Magnetic moments of CoCr2O5 (P21)

The starting structure is that of Bi2SiO5 (Cmc21), with Si replaced by Co, and Bi replaced by Cr.

VASP relaxed the atoms and the lattice in PBE+U, with PBE PAW potentials (O, Cr_pv, Co), a 520 eV cutoff, Gaussian smearing of 0.05 eV, U = 3.7 eV on Cr d, U = 3.32 eV on Co d and 5×5×5 k-points along the computed cell's own vectors. r2SCAN was run once at that geometry, with no U, from the same starting spins. Its potential for Cr has the 3p shell in the core. The spins are collinear and spin–orbit coupling is left out, so no moment has an orbital part. An atom's moment is the part within a sphere round it, so the atoms' moments needn't add up to the cell's. In a test, such moments on V to Ni lay typically 0.2 to 0.4 μB from measured ordered moments. In a test, a search of spin orders like the one below ended with antiparallel spins for three in four known antiferromagnets, and with parallel ones for seven in eight ferromagnets.

Computing times, on virtual CPUs of a shared Intel Xeon server
Method | k-points | Work | Runs | Total CPU time
PBE+U (VASP) | 5×5×5 | 1 cell of 16 atoms, relaxed | 42 | 27 h
r2SCAN (VASP) | 5×5×5 | 1 cell of 16 atoms, fixed geometry | 1 | 96 min
A total includes any relaxation, mostly from another method's geometry, and further runs for band edges, spin states, other properties or references, whose cells and meshes can differ.

A machine-learned potential finds that the relaxed structure, once disturbed, distorts and gains about 39 meV per atom or more. The PBE+U formation energy is against the pure elements, each relaxed by the same method but with no U on Cr or Co. It includes the fitted corrections of Wang et al. (2021) that the Materials Project uses: −0.687 eV for each O, −1.999 eV for each Cr and −1.638 eV for each Co. In a test on known compounds, such values lay typically 0.05 eV per atom from measured enthalpies, and over 0.18 in one case of ten. It doesn't show whether the crystal is stable against other compounds.

The crystal is monoclinic (P21). Its 16-atom cell in JSON:
{"lattice_angstrom": [[6.6658, -2.3928, 0.0], [6.9462, 3.0973, 0.0], [0.0, 0.0, 5.0167]], "species": ["O", "O", "O", "O", "O", "O", "O", "O", "O", "O", "Cr", "Cr", "Cr", "Cr", "Co", "Co"], "fractional": [[0.3574, 0.1505, 0.5638], [0.6426, 0.8495, 0.0638], [0.1417, 0.3641, 0.0507], [0.8583, 0.6359, 0.5507], [0.7893, 0.0134, 0.3995], [0.2107, 0.9866, 0.8995], [0.3472, 0.5687, 0.4101], [0.6528, 0.4313, 0.9101], [0.9956, 0.1959, 0.3924], [0.0044, 0.8041, 0.8924], [0.7034, 0.9213, 0.7107], [0.2966, 0.0787, 0.2107], [0.9924, 0.6848, 0.2309], [0.0076, 0.3152, 0.7309], [0.6847, 0.2938, 0.2399], [0.3153, 0.7062, 0.7399]]}

Spin moments in μB, in the same order of atoms:
PBE+U: −0.01 0.01 0.08 −0.08 0.17 −0.17 0.00 0.00 0.18 −0.18 2.11 −2.11 2.90 −2.90 2.95 −2.95
r2SCAN: −0.02 0.02 0.06 −0.06 0.21 −0.21 0.00 0.00 0.19 −0.19 2.01 −2.01 2.77 −2.77 2.86 −2.86

Net spin moment of the 16-atom cell: PBE+U gives 0.00 μB, r2SCAN gives 0.00 μB
Formation energy: PBE+U gives −1.735 eV/atom
Volume: PBE+U gives 11.68 Å³ per atom

In PBE+U the state given has antiparallel spins that cancel, and a gap at the computed k-points. Its spins started with sizes of 4 μB on Cr and 4 μB on Co. The crystal was first relaxed from a start with parallel spins, and two other patterns of signs were then tried at that geometry. The lower lay 28 meV per atom of Co or Cr below the first state, so it was relaxed in its turn and is the one given. The first had parallel spins, with a net moment of 18.00 μB for this cell. An order that wasn't tried may lie lower. The relaxation kept the symmetry of the atoms and their starting spins. Any distortions of under 0.02 Å were then averaged out. The crystal started in the space group Cmc21 and ended in P21. That change may belong to this one state at 0 K, and need not be seen in a sample.